Relaxed structures: Cu2CdSnSe2Te2

In Cu2CdSnSe2Te2, a fraction x of the Sn atoms was replaced by Ti. Every composition used one cell of 16 atoms with 2 of these sites, and the atoms and the lattice relaxed.

Cu2CdSnSe2Te2 (Fmm2), relaxed in PBEsol (VASP):
{"group": "Fmm2", "cell": {"a": 8.5, "b": 8.509, "c": 11.824}, "sites": [["Cd", "4a", 0, 0, 0.7717], ["Cu", "8b", 0.25, 0.25, 0.4993], ["Se", "8d", 0.2437, 0, 0.4021], ["Sn", "4a", 0, 0, 0.2661], ["Te", "8c", 0, 0.2486, 0.6168]]}

Cu4Cd2TiSnSe4Te4 (Amm2), relaxed in PBEsol (VASP):
{"group": "Amm2", "cell": {"a": 8.423, "b": 8.423, "c": 11.711}, "sites": [["Cd", "2a", 0, 0, 0.2287], ["Cd", "2b", 0.5, 0, 0.7352], ["Cu", "8f", 0.2542, 0.2481, 0.0018], ["Se", "4c", 0.2465, 0, 0.5991], ["Se", "4c", 0.2645, 0, 0.1039], ["Sn", "2a", 0, 0, 0.7338], ["Te", "4d", 0, 0.2492, 0.3853], ["Te", "4e", 0.5, 0.2303, 0.3735], ["Ti", "2b", 0.5, 0, 0.2232]]}

Cu2CdTiSe2Te2 (Fmm2), relaxed in PBEsol (VASP):
{"group": "Fmm2", "cell": {"a": 8.315, "b": 8.364, "c": 11.618}, "sites": [["Cd", "4a", 0, 0, 0.2357], ["Cu", "8b", 0.25, 0.25, 0.0027], ["Se", "8c", 0, 0.2385, 0.6049], ["Te", "8d", 0.229, 0, 0.8763], ["Ti", "4a", 0, 0, 0.7223]]}
